Relaxed structures: TiCo2Al5

One point defect at a time was put into TiCo2Al5: Co-on-Al antisite (12-fold site); Al vacancy (13-fold site); C interstitial. The perfect cell has 32 atoms. Its lattice was held, and the atoms relaxed.

TiCo2Al5 (I4/mmm), relaxed in PBEsol:
{"group": "I4/mmm", "cell": {"a": 3.879, "c": 14.333}, "sites": [["Al", "2b", 0, 0, 0.5], ["Al", "8g", 0, 0.5, 0.1466], ["Co", "4e", 0, 0, 0.2424], ["Ti", "2a", 0, 0, 0]]}

A neutral Co-on-Al antisite (12-fold site) in TiCo2Al5 (I4/mmm), 32-atom cell, spin-polarized, relaxed in PBEsol:
{"group": "C2/m", "cell": {"a": 10.97, "b": 10.97, "c": 7.673, "beta": 110.94}, "sites": [["Al", "2a", 0, 0, 0], ["Al", "4e", 0.25, 0.25, 0], ["Al", "8j", 0.0508, 0.3777, 0.7135], ["Al", "8j", 0.052, 0.1258, 0.7063], ["Al", "8j", 0.1938, 0.3775, 0.2866], ["Al", "8j", 0.1991, 0.1256, 0.2939], ["Co", "2b", 0, 0.5, 0], ["Co", "4i", 0.1287, 0.5, 0.5178], ["Co", "4i", 0.1303, 0, 0.5186], ["Co", "8j", 0.1209, 0.2508, 0.4841], ["Ti", "4g", 0, 0.2504, 0], ["Ti", "4i", 0.2497, 0.5, 0.0008]]}

A neutral Co-on-Al antisite (12-fold site) in TiCo2Al5 (I4/mmm), 32-atom cell, spin-polarized, relaxed in r2SCAN:
{"group": "C2/m", "cell": {"a": 10.975, "b": 10.975, "c": 7.688, "beta": 110.91}, "sites": [["Al", "2a", 0, 0, 0], ["Al", "4e", 0.25, 0.25, 0], ["Al", "8j", 0.0507, 0.377, 0.7112], ["Al", "8j", 0.0518, 0.1257, 0.7059], ["Al", "8j", 0.1949, 0.3768, 0.2889], ["Al", "8j", 0.199, 0.1255, 0.2942], ["Co", "2b", 0, 0.5, 0], ["Co", "4i", 0.1286, 0.5, 0.5171], ["Co", "4i", 0.1298, 0, 0.5172], ["Co", "8j", 0.1213, 0.2505, 0.4854], ["Ti", "4g", 0, 0.2497, 0], ["Ti", "4i", 0.2495, 0, 0.9995]]}

A neutral Al vacancy (13-fold site) in TiCo2Al5 (I4/mmm), 32-atom cell, relaxed in PBEsol:
31
Lattice="-1.9393 -1.9393 -7.1666 7.757 0 0 0 -7.757 0" pbc="T T T"
Al 0.005 -7.756 -7.161
Ti 1.937 -5.811 -7.152
Ti 1.938 -1.947 -7.163
Al -0.03 -3.88 -7.136
Al 3.907 -3.88 -7.146
Al 1.936 -7.759 -5.076
Al -0.051 -5.766 -5.054
Al 3.928 -5.77 -5.061
Al 1.938 -3.876 -5.059
Al -0.051 -1.989 -5.055
Al 3.929 -1.986 -5.054
Al 5.82 -7.758 -5.043
Co 1.942 -5.824 -3.723
Co 5.813 -5.797 -3.669
Co 5.819 -1.961 -3.656
Co 1.939 -1.933 -3.71
Co 0.014 -7.763 -3.471
Co 3.864 -7.761 -3.484
Co 0.002 -3.873 -3.461
Co 3.879 -3.874 -3.481
Al 1.944 -7.754 -2.103
Al 5.813 -7.753 -2.136
Al 0.008 -5.818 -2.122
Al 3.871 -5.816 -2.116
Al 1.946 -3.882 -2.125
Al 5.813 -3.883 -2.122
Al 0.009 -1.939 -2.096
Al 3.87 -1.94 -2.097
Ti 0.001 -7.714 -0.017
Al 5.814 -5.817 -0.006
Ti 0.001 -3.922 -0.009

A neutral Al vacancy (13-fold site) in TiCo2Al5 (I4/mmm), 32-atom cell, relaxed in r2SCAN:
31
Lattice="-1.9401 -1.9401 -7.1818 7.7604 0 0 0 -7.7604 0" pbc="T T T"
Al 0.005 -7.759 -7.176
Ti 1.938 -5.815 -7.168
Al -0.019 -3.881 -7.158
Al 3.898 -3.883 -7.172
Ti 1.939 -1.947 -7.179
Al 1.937 -7.763 -5.08
Al 5.822 -7.762 -5.053
Al -0.047 -5.776 -5.059
Al 3.925 -5.78 -5.067
Al 1.939 -3.877 -5.069
Al -0.047 -1.983 -5.06
Al 3.927 -1.979 -5.058
Co 1.943 -5.826 -3.723
Co 5.816 -5.808 -3.673
Co 5.823 -1.953 -3.657
Co 1.939 -1.935 -3.709
Co 0.013 -7.766 -3.479
Co 3.867 -7.764 -3.493
Co 0.008 -3.874 -3.475
Co 3.875 -3.877 -3.495
Al 1.945 -7.756 -2.111
Al 5.816 -7.755 -2.14
Al 0.007 -5.818 -2.132
Al 3.873 -5.817 -2.123
Al 1.947 -3.885 -2.131
Al 5.815 -3.886 -2.138
Al 0.009 -1.942 -2.103
Al 3.872 -1.943 -2.108
Ti 0.001 -7.721 -0.014
Al 5.817 -5.819 -0.007
Ti 0.001 -3.92 -0.006

A neutral C interstitial in TiCo2Al5 (I4/mmm), 32-atom cell, relaxed in PBEsol:
{"group": "P-1", "cell": {"a": 7.673, "b": 7.757, "c": 7.757, "alpha": 90.0, "beta": 104.64, "gamma": 104.64}, "sites": [["Al", "2i", 0.0005, 0.2561, 0.5002], ["Al", "2i", 0.0007, 0.26, 0], ["Al", "2i", 0.2931, 0.325, 0.3273], ["Al", "2i", 0.2941, 0.8219, 0.3275], ["Al", "2i", 0.2943, 0.0731, 0.0726], ["Al", "2i", 0.2946, 0.5742, 0.0725], ["Al", "2i", 0.2946, 0.574, 0.5747], ["Al", "2i", 0.2947, 0.8219, 0.8196], ["Al", "2i", 0.2958, 0.0737, 0.5752], ["Al", "2i", 0.2973, 0.3261, 0.8205], ["C", "1a", 0, 0, 0], ["Co", "2i", 0.4813, 0.1207, 0.37], ["Co", "2i", 0.4837, 0.6205, 0.3709], ["Co", "2i", 0.4895, 0.1208, 0.8728], ["Co", "2i", 0.4922, 0.6247, 0.873], ["Ti", "2i", 0.0002, 0.5, 0.2516], ["Ti", "2i", 0.0007, 0.0001, 0.2644]]}

A neutral C interstitial in TiCo2Al5 (I4/mmm), 32-atom cell, relaxed in r2SCAN:
{"group": "P-1", "cell": {"a": 7.688, "b": 7.76, "c": 7.76, "alpha": 90.0, "beta": 104.62, "gamma": 104.62}, "sites": [["Al", "2i", 0.0006, 0.2566, 0.5002], ["Al", "2i", 0.0008, 0.2593, 0], ["Al", "2i", 0.2932, 0.3252, 0.3278], ["Al", "2i", 0.294, 0.5741, 0.0724], ["Al", "2i", 0.2941, 0.0731, 0.0725], ["Al", "2i", 0.2941, 0.8217, 0.328], ["Al", "2i", 0.2947, 0.574, 0.5747], ["Al", "2i", 0.2949, 0.8218, 0.8192], ["Al", "2i", 0.2964, 0.0738, 0.5754], ["Al", "2i", 0.2974, 0.3263, 0.8201], ["C", "1a", 0, 0, 0], ["Co", "2i", 0.4818, 0.1209, 0.3701], ["Co", "2i", 0.4842, 0.6206, 0.3709], ["Co", "2i", 0.4906, 0.1211, 0.8732], ["Co", "2i", 0.4932, 0.6249, 0.8734], ["Ti", "2i", 0.0003, 0.5, 0.2517], ["Ti", "2i", 0.0008, 0.0002, 0.2653]]}
